Sr2CdSi2O7 (P-421m)

This crystal was modelled from Sr2MgGe2O7 (P-421m) by replacing Ge by Si, then replacing Mg by Cd.

r2SCAN: meta-GGA DFT (VASP), gave the structure
HSE06@PBE: hybrid DFT (GPAW), at the r2SCAN geometry
PBEsol: plane-wave DFT (VASP), relaxed for itself
SevenNet-l3i5: machine-learned potential, relaxed for itself

Computing times, on virtual CPUs of a shared server
Method | k-points | One run
r2SCAN (VASP) | 3×3×4 | not given
r2SCAN (GPAW) | 3×3×4 | 23 min on 8 CPUs
PBEsol (VASP) | 3×3×4 | not given
LAK (VASP) | 3×3×4 | not given
HSE06@PBE (GPAW) | 2×2×2 | 4.9 min on 6 CPUs
SevenNet-l3i5 | n/a | 1.4 s on 1 CPU
One run is the wall time to compute the 24-atom cell from scratch, at fixed geometry with those k-points, plus any analysis of its bands, orbitals and charges, which differs between methods.

data_Sr2CdSi2O7
_symmetry_space_group_name_H-M 'P-421m'
_symmetry_Int_Tables_number 113
_cell_length_a 8.293
_cell_length_b 8.293
_cell_length_c 5.197
_cell_angle_alpha 90
_cell_angle_beta 90
_cell_angle_gamma 90
loop_
_atom_site_label
_atom_site_fract_x
_atom_site_fract_y
_atom_site_fract_z
O1 0 0.5 0.1704
O2 0.2031 0.0768 0.7732
O3 0.3571 0.1429 0.2343
Cd1 0 0 0
Si1 0.1352 0.6352 0.0734
Sr1 0.1683 0.3317 0.5012

Cd has 4 O at 2.15 Å.

Band gap (eV): r2SCAN gives 4.02, HSE06@PBE gives 5.12, PBEsol gives 3.44
Formation energy (eV/atom): r2SCAN gives −2.952, PBEsol gives −2.762, SevenNet-l3i5 gives −2.687
Volume per atom (Å³): r2SCAN gives 14.89, PBEsol gives 14.76, SevenNet-l3i5 gives 15.37
Bulk modulus (GPa): SevenNet-l3i5 gives 72
Harmonic-mean electron mass (m_e): r2SCAN gives 0.461, PBEsol gives 0.440
Harmonic-mean hole mass (m_e): r2SCAN gives 2.59, PBEsol gives 2.58

In r2SCAN the gap is indirect; the valence edge is mainly O p; the conduction edge is mainly O s and Cd s.

At 0 K, SevenNet-l3i5 finds no imaginary vibration in a supercell of 48 atoms.